Relaxed structures: Rh3Pt

In Rh3Pt, every Rh atom was replaced by Pd, Ag or Au. Each began in the structure of Rh3Pt, and the atoms and the lattice relaxed within its symmetry.

Rh3Pt (I4/mmm), relaxed in LDA (VASP):
{"group": "I4/mmm", "cell": {"a": 3.79, "c": 7.585}, "sites": [["Pt", "2b", 0, 0, 0.5], ["Rh", "2a", 0, 0, 0], ["Rh", "4d", 0, 0.5, 0.25]]}

Rh3Pt (I4/mmm), relaxed in rMS-RPBEl (VASP):
{"group": "I4/mmm", "cell": {"a": 3.823, "c": 7.656}, "sites": [["Pt", "2b", 0, 0, 0.5], ["Rh", "2a", 0, 0, 0], ["Rh", "4d", 0, 0.5, 0.25]]}

Rh3Pt (I4/mmm), relaxed in r2SCAN+SOC (our DFT code):
{"group": "I4/mmm", "cell": {"a": 3.834, "c": 7.676}, "sites": [["Pt", "2b", 0, 0, 0.5], ["Rh", "2a", 0, 0, 0], ["Rh", "4d", 0, 0.5, 0.25]]}

Rh3Pt (I4/mmm), relaxed in HSE06 (our DFT code):
{"group": "I4/mmm", "cell": {"a": 3.813, "c": 7.642}, "sites": [["Pt", "2b", 0, 0, 0.5], ["Rh", "2a", 0, 0, 0], ["Rh", "4d", 0, 0.5, 0.25]]}

Pd3Pt (I4/mmm), relaxed in LDA (VASP):
{"group": "I4/mmm", "cell": {"a": 3.859, "c": 7.692}, "sites": [["Pd", "2a", 0, 0, 0], ["Pd", "4d", 0, 0.5, 0.25], ["Pt", "2b", 0, 0, 0.5]]}

Pd3Pt (I4/mmm), relaxed in HSE06 (our DFT code):
{"group": "I4/mmm", "cell": {"a": 3.968, "c": 7.576}, "sites": [["Pd", "2a", 0, 0, 0], ["Pd", "4d", 0, 0.5, 0.25], ["Pt", "2b", 0, 0, 0.5]]}

Ag3Pt (I4/mmm), relaxed in LDA (VASP):
{"group": "I4/mmm", "cell": {"a": 4.006, "c": 7.806}, "sites": [["Ag", "2a", 0, 0, 0], ["Ag", "4d", 0, 0.5, 0.25], ["Pt", "2b", 0, 0, 0.5]]}

Ag3Pt (I4/mmm), relaxed in rMS-RPBEl (VASP):
{"group": "I4/mmm", "cell": {"a": 4.074, "c": 7.958}, "sites": [["Ag", "2a", 0, 0, 0], ["Ag", "4d", 0, 0.5, 0.25], ["Pt", "2b", 0, 0, 0.5]]}

Au3Pt (I4/mmm), relaxed in r2SCAN (our DFT code):
{"group": "I4/mmm", "cell": {"a": 4.161, "c": 7.817}, "sites": [["Au", "2a", 0, 0, 0], ["Au", "4d", 0, 0.5, 0.25], ["Pt", "2b", 0, 0, 0.5]]}

Au3Pt (I4/mmm), relaxed in PBEsol (our DFT code):
{"group": "I4/mmm", "cell": {"a": 4.116, "c": 7.777}, "sites": [["Au", "2a", 0, 0, 0], ["Au", "4d", 0, 0.5, 0.25], ["Pt", "2b", 0, 0, 0.5]]}

Au3Pt (I4/mmm), relaxed in LDA (VASP):
{"group": "I4/mmm", "cell": {"a": 4.093, "c": 7.72}, "sites": [["Au", "2a", 0, 0, 0], ["Au", "4d", 0, 0.5, 0.25], ["Pt", "2b", 0, 0, 0.5]]}

Au3Pt (I4/mmm), relaxed in r2SCAN+SOC (our DFT code):
{"group": "I4/mmm", "cell": {"a": 4.147, "c": 7.812}, "sites": [["Au", "2a", 0, 0, 0], ["Au", "4d", 0, 0.5, 0.25], ["Pt", "2b", 0, 0, 0.5]]}

Au3Pt (I4/mmm), relaxed in HSE06 (our DFT code):
{"group": "I4/mmm", "cell": {"a": 4.158, "c": 7.824}, "sites": [["Au", "2a", 0, 0, 0], ["Au", "4d", 0, 0.5, 0.25], ["Pt", "2b", 0, 0, 0.5]]}

Pd3Pt (I4/mmm), held on the lattice of Rh3Pt, relaxed in r2SCAN (our DFT code):
{"group": "I4/mmm", "cell": {"a": 3.834, "c": 7.675}, "sites": [["Pd", "2a", 0, 0, 0], ["Pd", "4d", 0, 0.5, 0.25], ["Pt", "2b", 0, 0, 0.5]]}

Pd3Pt (I4/mmm), held on the lattice of Rh3Pt, relaxed in PBEsol (our DFT code):
{"group": "I4/mmm", "cell": {"a": 3.813, "c": 7.632}, "sites": [["Pd", "2a", 0, 0, 0], ["Pd", "4d", 0, 0.5, 0.25], ["Pt", "2b", 0, 0, 0.5]]}

Pd3Pt (I4/mmm), held on the lattice of Rh3Pt, relaxed in LDA (VASP):
{"group": "I4/mmm", "cell": {"a": 3.79, "c": 7.585}, "sites": [["Pd", "2a", 0, 0, 0], ["Pd", "4d", 0, 0.5, 0.25], ["Pt", "2b", 0, 0, 0.5]]}

Pd3Pt (I4/mmm), held on the lattice of Rh3Pt, relaxed in r2SCAN+SOC (our DFT code):
{"group": "I4/mmm", "cell": {"a": 3.834, "c": 7.676}, "sites": [["Pd", "2a", 0, 0, 0], ["Pd", "4d", 0, 0.5, 0.25], ["Pt", "2b", 0, 0, 0.5]]}

Pd3Pt (I4/mmm), held on the lattice of Rh3Pt, relaxed in HSE06 (our DFT code):
{"group": "I4/mmm", "cell": {"a": 3.813, "c": 7.642}, "sites": [["Pd", "2a", 0, 0, 0], ["Pd", "4d", 0, 0.5, 0.25], ["Pt", "2b", 0, 0, 0.5]]}
